Relaxed structures: TaNb2N3

A uniaxial stress strained TaNb2N3 along [100]. Positive strain is tensile. Indices refer to the conventional cell of the ordered crystal (Amm2). On the hexagonal axes of the simpler crystal in which Nb and Ta aren't told apart, [100] is of the type <0001>. The atoms and the rest of the lattice relaxed, so that the only stress is the imposed one.

TaNb2N3 (Amm2), relaxed in PBE (VASP):
{"group": "Amm2", "cell": {"a": 5.586, "b": 2.977, "c": 15.484}, "sites": [["N", "4c", 0.2498, 0, 0.666], ["N", "4c", 0.2509, 0, 0.334], ["N", "4c", 0.2516, 0, 0], ["Nb", "2a", 0, 0, 0.1111], ["Nb", "2a", 0, 0, 0.4444], ["Nb", "2a", 0, 0, 0.7777], ["Nb", "2b", 0.5, 0, 0.2218], ["Ta", "2b", 0.5, 0, 0.5561], ["Ta", "2b", 0.5, 0, 0.8889]]}

TaNb2N3 (Amm2), -2% uniaxial strain along [100], relaxed in PBE (VASP):
{"group": "Amm2", "cell": {"a": 5.475, "b": 2.991, "c": 15.548}, "sites": [["N", "4c", 0.2499, 0, 0.666], ["N", "4c", 0.251, 0, 0.334], ["N", "4c", 0.2516, 0, 0], ["Nb", "2a", 0, 0, 0.1111], ["Nb", "2a", 0, 0, 0.4445], ["Nb", "2a", 0, 0, 0.7777], ["Nb", "2b", 0.5, 0, 0.2218], ["Ta", "2b", 0.5, 0, 0.556], ["Ta", "2b", 0.5, 0, 0.8889]]}

TaNb2N3 (Amm2), -1% uniaxial strain along [100], relaxed in PBE (VASP):
{"group": "Amm2", "cell": {"a": 5.531, "b": 2.984, "c": 15.517}, "sites": [["N", "4c", 0.2499, 0, 0.334], ["N", "4c", 0.2509, 0, 0.666], ["N", "4c", 0.2516, 0, 0], ["Nb", "2a", 0, 0, 0.2224], ["Nb", "2a", 0, 0, 0.5556], ["Nb", "2a", 0, 0, 0.8889], ["Nb", "2b", 0.5, 0, 0.7782], ["Ta", "2b", 0.5, 0, 0.1111], ["Ta", "2b", 0.5, 0, 0.4439]]}

TaNb2N3 (Amm2), +1% uniaxial strain along [100], relaxed in PBE (VASP):
{"group": "Amm2", "cell": {"a": 5.642, "b": 2.972, "c": 15.449}, "sites": [["N", "4c", 0.2498, 0, 0.334], ["N", "4c", 0.2508, 0, 0.666], ["N", "4c", 0.2516, 0, 0], ["Nb", "2a", 0, 0, 0.2223], ["Nb", "2a", 0, 0, 0.5556], ["Nb", "2a", 0, 0, 0.8889], ["Nb", "2b", 0.5, 0, 0.7782], ["Ta", "2b", 0.5, 0, 0.1111], ["Ta", "2b", 0.5, 0, 0.444]]}

TaNb2N3 (Amm2), +2% uniaxial strain along [100], relaxed in PBE (VASP):
{"group": "Amm2", "cell": {"a": 5.698, "b": 2.967, "c": 15.414}, "sites": [["N", "4c", 0.2497, 0, 0.666], ["N", "4c", 0.2508, 0, 0.334], ["N", "4c", 0.2516, 0, 0], ["Nb", "2a", 0, 0, 0.1111], ["Nb", "2a", 0, 0, 0.4445], ["Nb", "2a", 0, 0, 0.7777], ["Nb", "2b", 0.5, 0, 0.2218], ["Ta", "2b", 0.5, 0, 0.556], ["Ta", "2b", 0.5, 0, 0.8889]]}

TaNb2N3 (Amm2), +2% uniaxial strain along [100], other dimensions held, relaxed in PBE (VASP):
{"group": "Amm2", "cell": {"a": 5.698, "b": 2.977, "c": 15.484}, "sites": [["N", "4c", 0.2497, 0, 0.3341], ["N", "4c", 0.2509, 0, 0.666], ["N", "4c", 0.2517, 0, 0], ["Nb", "2a", 0, 0, 0.2223], ["Nb", "2a", 0, 0, 0.5556], ["Nb", "2a", 0, 0, 0.8889], ["Nb", "2b", 0.5, 0, 0.7782], ["Ta", "2b", 0.5, 0, 0.1111], ["Ta", "2b", 0.5, 0, 0.444]]}
